Relaxed structures: HfV2Ga4

Films of HfV2Ga4 with (101) faces were cut to different thicknesses. Each has the bulk's composition, and bare surfaces. The in-plane lattice was held at the bulk's, and all atoms relaxed.

HfV2Ga4 (I4/mmm), relaxed in r2SCAN:
{"group": "I4/mmm", "cell": {"a": 6.405, "c": 5.148}, "sites": [["Ga", "8h", 0.197, 0.197, 0.5], ["Hf", "2a", 0, 0, 0], ["V", "4d", 0, 0.5, 0.25]]}

HfV2Ga4 (I4/mmm), relaxed in PBEsol:
{"group": "I4/mmm", "cell": {"a": 6.375, "c": 5.119}, "sites": [["Ga", "8h", 0.1974, 0.1974, 0.5], ["Hf", "2a", 0, 0, 0], ["V", "4d", 0, 0.5, 0.25]]}

The (101) surface of HfV2Ga4 (I4/mmm), 4.0 Å film, relaxed in r2SCAN:
7
Lattice="5.2093 -0.001 0 -1.2711 5.0518 0 0 0 15.4154" pbc="T T F"
Ga 0.124 1.53 6.487
Ga 2.484 4.558 6.487
V -0.128 4.16 6.787
Hf 2.669 1.98 7.708
V -1.015 4.852 8.628
Ga 0.004 2.431 8.928
Ga 1.582 4.454 8.928

The (101) surface of HfV2Ga4 (I4/mmm), 4.0 Å film, relaxed in PBEsol:
7
Lattice="5.1835 0 0 -1.2638 5.0271 0 0 0 15.4154" pbc="T T F"
Ga 0.082 1.595 6.441
Ga 2.392 4.559 6.441
V -0.202 4.199 6.88
Hf 2.656 1.971 7.708
V -0.934 4.77 8.535
Ga 0.047 2.346 8.975
Ga 1.656 4.41 8.975

The (101) surface of HfV2Ga4 (I4/mmm), 8.0 Å film, relaxed in r2SCAN:
14
Lattice="5.2093 -0.001 0 -1.2711 5.0518 0 0 0 19.4068" pbc="T T F"
Ga 0.103 1.533 6.443
Ga 2.477 4.577 6.443
V -0.077 4.121 6.768
Hf 2.631 2.009 7.54
V -1.184 4.984 8.677
Ga -0.188 2.565 8.889
Ga 1.405 4.608 8.889
Ga 1.392 1.333 10.518
Ga 2.985 3.376 10.518
V 3.981 0.957 10.73
Hf 0.165 3.932 11.866
V 2.874 1.82 12.639
Ga 0.32 1.363 12.964
Ga 2.694 4.408 12.964

The (101) surface of HfV2Ga4 (I4/mmm), 8.0 Å film, relaxed in PBEsol:
14
Lattice="5.1835 0 0 -1.2638 5.0271 0 0 0 19.4068" pbc="T T F"
Ga 0.098 1.542 6.455
Ga 2.448 4.556 6.455
V -0.098 4.118 6.798
Hf 2.608 2.008 7.579
V -1.178 4.96 8.689
Ga -0.188 2.555 8.894
Ga 1.396 4.587 8.894
Ga 1.388 1.326 10.512
Ga 2.972 3.358 10.512
V 3.962 0.952 10.718
Hf 0.176 3.905 11.828
V 2.882 1.795 12.609
Ga 0.336 1.357 12.952
Ga 2.686 4.371 12.952

The (101) surface of HfV2Ga4 (I4/mmm), 12.0 Å film, relaxed in r2SCAN:
21
Lattice="5.2093 -0.001 0 -1.2711 5.0518 0 0 0 23.3982" pbc="T T F"
Ga 0.1 1.525 6.424
Ga 2.484 4.582 6.424
V -0.077 4.121 6.736
Hf 2.626 2.013 7.53
V -1.185 4.985 8.699
Ga -0.191 2.564 8.869
Ga 1.405 4.611 8.869
Ga 1.389 1.381 10.472
Ga 2.937 3.367 10.472
V 3.999 0.943 10.74
Hf 0.128 3.961 11.699
V 2.738 1.926 12.658
Ga 0.138 1.489 12.927
Ga 2.528 4.554 12.927
Ga 1.718 0.306 14.529
Ga 4.06 3.31 14.529
V 1.441 2.937 14.7
Hf 4.111 0.856 15.868
V 0.334 3.801 16.662
Ga 1.427 1.345 16.974
Ga 2.982 3.339 16.974

The (101) surface of HfV2Ga4 (I4/mmm), 12.0 Å film, relaxed in PBEsol:
21
Lattice="5.1835 0 0 -1.2638 5.0271 0 0 0 23.3982" pbc="T T F"
Ga 0.103 1.53 6.444
Ga 2.461 4.554 6.444
V -0.092 4.113 6.785
Hf 2.609 2.007 7.565
V -1.181 4.962 8.714
Ga -0.193 2.554 8.886
Ga 1.396 4.592 8.886
Ga 1.381 1.373 10.484
Ga 2.924 3.353 10.484
V 3.978 0.94 10.737
Hf 0.128 3.942 11.699
V 2.726 1.916 12.661
Ga 0.14 1.483 12.914
Ga 2.516 4.53 12.914
Ga 1.713 0.303 14.512
Ga 4.044 3.292 14.512
V 1.437 2.921 14.684
Hf 4.094 0.849 15.833
V 0.348 3.77 16.613
Ga 1.417 1.327 16.955
Ga 2.979 3.329 16.955

The (101) surface of HfV2Ga4 (I4/mmm), 16.0 Å film, relaxed in r2SCAN:
28
Lattice="5.2093 -0.001 0 -1.2711 5.0518 0 0 0 27.3896" pbc="T T F"
Ga 0.099 1.525 6.41
Ga 2.484 4.583 6.41
V -0.08 4.123 6.723
Hf 2.623 2.016 7.526
V -1.187 4.986 8.692
Ga -0.191 2.567 8.855
Ga 1.403 4.61 8.855
Ga 1.388 1.392 10.46
Ga 2.927 3.366 10.46
V 3.996 0.945 10.722
Hf 0.113 3.973 11.66
V 2.737 1.927 12.677
Ga 0.133 1.505 12.904
Ga 2.511 4.555 12.904
Ga 1.685 0.295 14.485
Ga 4.063 3.345 14.485
V 1.459 2.923 14.712
Hf 4.083 0.877 15.73
V 0.2 3.905 16.668
Ga 1.269 1.484 16.929
Ga 2.808 3.458 16.929
Ga 2.793 0.24 18.535
Ga 4.387 2.283 18.535
V -1.098 4.917 18.697
Hf 1.573 2.834 19.864
V 4.276 0.727 20.666
Ga 1.712 0.267 20.979
Ga 4.097 3.325 20.979

The (101) surface of HfV2Ga4 (I4/mmm), 16.0 Å film, relaxed in PBEsol:
28
Lattice="5.1835 0 0 -1.2638 5.0271 0 0 0 27.3896" pbc="T T F"
Ga 0.102 1.529 6.442
Ga 2.462 4.555 6.442
V -0.093 4.114 6.781
Hf 2.606 2.009 7.571
V -1.183 4.964 8.717
Ga -0.193 2.556 8.882
Ga 1.393 4.591 8.882
Ga 1.381 1.381 10.482
Ga 2.917 3.351 10.482
V 3.976 0.941 10.732
Hf 0.114 3.953 11.675
V 2.722 1.919 12.686
Ga 0.132 1.5 12.906
Ga 2.497 4.533 12.906
Ga 1.679 0.294 14.484
Ga 4.044 3.327 14.484
V 1.454 2.908 14.703
Hf 4.062 0.875 15.715
V 0.2 3.886 16.658
Ga 1.259 1.476 16.908
Ga 2.795 3.446 16.908
Ga 2.783 0.236 18.507
Ga 4.369 2.271 18.507
V -1.088 4.89 18.673
Hf 1.57 2.818 19.819
V 4.269 0.713 20.609
Ga 1.714 0.272 20.948
Ga 4.074 3.298 20.948
